Monoclinic MnHgCl2 from first principles

The starting structure is a calculated one from the Alexandria database (agm003175633).

How was it computed?
Structure relaxed by PBEsol in our DFT code. Relaxed separately: the hybrid HSE06 (our DFT code) and the machine-learned potential SevenNet-0.

Computing times, on virtual CPUs of a shared AMD EPYC server
Method | k-points | One run
PBEsol (our DFT code) | 7×4×7 | 70 s on 1 CPU
r2SCAN (our DFT code) | 7×4×7 | 48 s on 1 CPU
TASK (VASP) | 7×4×7 | not given
SOGGA11-X (VASP) | 4×2×4 | not given
HSE06 (our DFT code) | 4×3×4 | 34 s on 4 CPUs
SevenNet-0 | n/a | under 1 s on 1 CPU
PBEsol+DMFT (w2dynamics) | 12×12×4 | not given
One run is the wall time to compute the 8-atom cell from scratch, at fixed geometry with those k-points, plus any analysis of its bands, orbitals and charges, which differs between methods. Semilocal runs correct the energies, forces and stresses of HSE06 (our DFT code) for a coarse k-mesh, and a single run's time leaves them out. DMFT's k-points and times are for primitive cells, which can have fewer atoms, and one run covers its bands and all the iterations of its loop.

The relaxed crystal lies within 0.1 Å of the higher symmetry R-3m. In a test of crystals so near a higher symmetry, about one in twenty had stopped over 1 meV per atom short of its minimum. Spin-orbit coupling is left out of the properties listed below, though the crystal holds Hg. The formation energy's elemental references include antiferromagnetic fcc Mn. The HSE06 k-mesh is coarse, which can put its gap about 0.05 eV off. Bulk MnHgCl2 was computed with one antiparallel order, which can lower its symmetry. At its relaxed geometry under PBEsol, the parallel order ends about 30 meV per magnetic atom higher, and no other order was tried.

Where are the atoms?
data_MnHgCl2
_symmetry_space_group_name_H-M 'C2/m'
_symmetry_Int_Tables_number 12
_cell_length_a 6.152
_cell_length_b 3.569
_cell_length_c 9.525
_cell_angle_alpha 90
_cell_angle_beta 102.46
_cell_angle_gamma 90
loop_
_atom_site_label
_atom_site_fract_x
_atom_site_fract_y
_atom_site_fract_z
Cl1 0.2157 0 0.6514
Mn1 0 0.5 0.5
Hg1 0 0 0

What does the calculation predict?
Band gap (eV): PBEsol gives 0.70, HSE06 gives 2.63
Formation energy (eV/atom): PBEsol gives −0.727, HSE06 gives −1.192, SevenNet-0 gives −0.887
Volume per atom (Å³): PBEsol gives 25.53, HSE06 gives 31.47, SevenNet-0 gives 31.02
Bulk modulus (GPa): PBEsol gives 12, HSE06 gives 6

In PBEsol the gap is indirect; the valence edge is mainly Hg s; the conduction edge is mainly Mn d. In GPAW, PBEsol gives a band gap of 0.58 eV. SOGGA11-X typically makes a semiconductor's gap 1.6 eV too wide. The hybrid SOGGA11-X in the program VASP disagrees on the band gap, giving 3.46 eV. Dynamical mean-field theory (PBEsol+DMFT in w2dynamics; U = 6.8 eV and J = 0.76 eV on Mn d; a static U of 4 eV on Cl p) describes the paramagnet at 600 K. Such results depend on U and J, and a gap is typically 0.6 eV off. The paramagnet is an insulator, whose gap is set by a wide band with few states. It has a gap of about 1.9 eV and unscreened d moments of up to 4.9 μB.

What is known of its stability?
At 0 K, PBEsol finds no imaginary vibration at the zone centre, though SevenNet-0 finds almost no stiffness against one strain.